Relaxed structures from a DFT study of SiGe (F-43m) with Tl on 3.12% of the Ge sites (7.3×10²⁰ cm⁻³); ordered alloy, periodic array of neutral dopants, at the undoped r2SCAN lattice

They can include metastable forms, forms that only their symmetry keeps from distorting, and reference structures, such as a clean host or a free molecule. Many lattices were held, and may come from another functional.

A doped cell (31 Ge, 32 Si and 1 Tl atoms), relaxed in r2SCAN on the undoped crystal's lattice:
64
Lattice="11.0936 0 0 0 11.0936 0 0 0 11.0936" pbc="T T T"
Tl 0.003 0.001 0.001
Ge 5.551 0.005 0.005
Ge 2.796 2.796 0.012
Ge 0.003 5.553 0.004
Ge 5.553 5.55 0.003
Ge 8.301 8.302 0.011
Si 6.942 1.388 1.387
Si 4.177 4.176 1.385
Si 9.712 4.158 1.385
Si 1.388 6.943 1.388
Si 6.924 6.923 1.389
Si 4.158 9.711 1.385
Si 1.461 1.461 1.461
Si 9.636 9.635 1.46
Ge 2.796 0.012 2.796
Ge 0.012 2.795 2.795
Ge 5.548 2.773 2.773
Ge 2.774 5.548 2.772
Ge 8.323 5.547 2.774
Ge 5.547 8.323 2.773
Ge 11.084 8.302 2.797
Ge 8.303 11.084 2.795
Si 4.177 1.385 4.176
Si 9.712 1.385 4.157
Si 1.388 4.174 4.174
Si 6.935 4.16 4.161
Si 4.16 6.934 4.16
Si 9.711 6.919 4.177
Si 1.385 9.712 4.158
Si 6.922 9.709 4.175
Ge 5.553 0.003 5.55
Ge 2.774 2.772 5.548
Ge 8.323 2.774 5.546
Ge 0.007 5.548 5.549
Ge 2.774 8.323 5.546
Ge 8.324 8.322 5.548
Ge 0.003 0.004 5.552
Ge 5.549 5.549 5.554
Si 1.388 1.387 6.942
Si 6.924 1.388 6.923
Si 4.159 4.158 6.937
Si 9.711 4.175 6.92
Si 1.39 6.921 6.922
Si 6.938 6.938 6.939
Si 4.177 9.709 6.919
Si 9.711 9.71 6.939
Ge 8.302 0.01 8.302
Ge 5.547 2.773 8.323
Ge 11.084 2.796 8.302
Ge 2.773 5.546 8.324
Ge 8.324 5.548 8.323
Ge 0.012 8.3 8.3
Ge 5.548 8.323 8.323
Ge 2.797 11.083 8.301
Si 9.636 1.46 9.636
Si 1.462 9.634 9.635
Si 4.157 1.385 9.712
Si 1.384 4.158 9.713
Si 6.921 4.175 9.709
Si 4.177 6.919 9.709
Si 9.711 6.939 9.71
Si 6.938 9.712 9.711
Ge 8.303 2.796 11.084
Ge 2.798 8.301 11.083
